Relaxed structures: CrN

The amount of Al in CrN was varied, by putting it in place of one Cr atom in cells of 32, 16 and 8 atoms. In each cell the atoms and the lattice relaxed.

CrN (Fm-3m), spin-polarized, not the ground state, relaxed in WC (Quantum ESPRESSO):
{"group": "Fm-3m", "cell": {"a": 4.078}, "sites": [["Cr", "4a", 0, 0, 0], ["N", "4b", 0, 0, 0.5]]}

Al substituting for Cr in CrN (Fm-3m), 6.25% Al, spin-polarized, not the ground state, relaxed in PBEsol (our DFT code):
{"group": "Im-3m", "cell": {"a": 8.115}, "sites": [["Al", "2a", 0, 0, 0], ["Cr", "6b", 0, 0, 0.5], ["Cr", "24h", 0, 0.2547, 0.2547], ["N", "8c", 0.25, 0.25, 0.25], ["N", "12d", 0, 0.25, 0.5], ["N", "12e", 0, 0, 0.2463]]}

Al substituting for Cr in CrN (Fm-3m), 6.25% Al, spin-polarized, not the ground state, relaxed in r2SCAN (our DFT code) (doubtful):
{"group": "Im-3m", "cell": {"a": 8.353}, "sites": [["Al", "2a", 0, 0, 0], ["Cr", "6b", 0, 0, 0.5], ["Cr", "24h", 0, 0.2498, 0.2498], ["N", "8c", 0.25, 0.25, 0.25], ["N", "12d", 0, 0.25, 0.5], ["N", "12e", 0, 0, 0.2464]]}

Al substituting for Cr in CrN (Fm-3m), 6.25% Al, spin-polarized, not the ground state, relaxed in HSE06 (our DFT code) (doubtful):
{"group": "Im-3m", "cell": {"a": 8.341}, "sites": [["Al", "2a", 0, 0, 0], ["Cr", "6b", 0, 0, 0.5], ["Cr", "24h", 0, 0.2496, 0.2496], ["N", "8c", 0.25, 0.25, 0.25], ["N", "12d", 0, 0.25, 0.5], ["N", "12e", 0, 0, 0.247]]}

Al substituting for Cr in CrN (Fm-3m), 12.5% Al, spin-polarized, not the ground state, relaxed in PBEsol (our DFT code) (doubtful):
{"group": "Fm-3m", "cell": {"a": 8.155}, "sites": [["Al", "4a", 0, 0, 0], ["Cr", "4b", 0, 0, 0.5], ["Cr", "24d", 0, 0.25, 0.25], ["N", "8c", 0.25, 0.25, 0.25], ["N", "24e", 0, 0, 0.2461]]}

Al substituting for Cr in CrN (Fm-3m), 12.5% Al, spin-polarized, not the ground state, relaxed in r2SCAN (our DFT code) (doubtful):
{"group": "Fm-3m", "cell": {"a": 8.34}, "sites": [["Al", "4a", 0, 0, 0], ["Cr", "4b", 0, 0, 0.5], ["Cr", "24d", 0, 0.25, 0.25], ["N", "8c", 0.25, 0.25, 0.25], ["N", "24e", 0, 0, 0.2468]]}

Al substituting for Cr in CrN (Fm-3m), 12.5% Al, spin-polarized, not the ground state, relaxed in HSE06 (our DFT code) (doubtful):
{"group": "Fm-3m", "cell": {"a": 8.322}, "sites": [["Al", "4a", 0, 0, 0], ["Cr", "4b", 0, 0, 0.5], ["Cr", "24d", 0, 0.25, 0.25], ["N", "8c", 0.25, 0.25, 0.25], ["N", "24e", 0, 0, 0.2472]]}

Al substituting for Cr in CrN (Fm-3m), 25% Al, spin-polarized, not the ground state, relaxed in PBEsol (our DFT code):
{"group": "Pm-3m", "cell": {"a": 4.09}, "sites": [["Al", "1a", 0, 0, 0], ["Cr", "3c", 0, 0.5, 0.5], ["N", "1b", 0.5, 0.5, 0.5], ["N", "3d", 0, 0, 0.5]]}

Al substituting for Cr in CrN (Fm-3m), 25% Al, spin-polarized, not the ground state, relaxed in WC (Quantum ESPRESSO):
{"group": "Pm-3m", "cell": {"a": 4.102}, "sites": [["Al", "1a", 0, 0, 0], ["Cr", "3c", 0, 0.5, 0.5], ["N", "1b", 0.5, 0.5, 0.5], ["N", "3d", 0, 0, 0.5]]}

Al substituting for Cr in CrN (Fm-3m), 25% Al, spin-polarized, not the ground state, relaxed in r2SCAN (our DFT code):
{"group": "Pm-3m", "cell": {"a": 4.155}, "sites": [["Al", "1a", 0, 0, 0], ["Cr", "3c", 0, 0.5, 0.5], ["N", "1b", 0.5, 0.5, 0.5], ["N", "3d", 0, 0, 0.5]]}

Al substituting for Cr in CrN (Fm-3m), 25% Al, spin-polarized, not the ground state, relaxed in HSE06 (our DFT code):
{"group": "Pm-3m", "cell": {"a": 4.144}, "sites": [["Al", "1a", 0, 0, 0], ["Cr", "3c", 0, 0.5, 0.5], ["N", "1b", 0.5, 0.5, 0.5], ["N", "3d", 0, 0, 0.5]]}
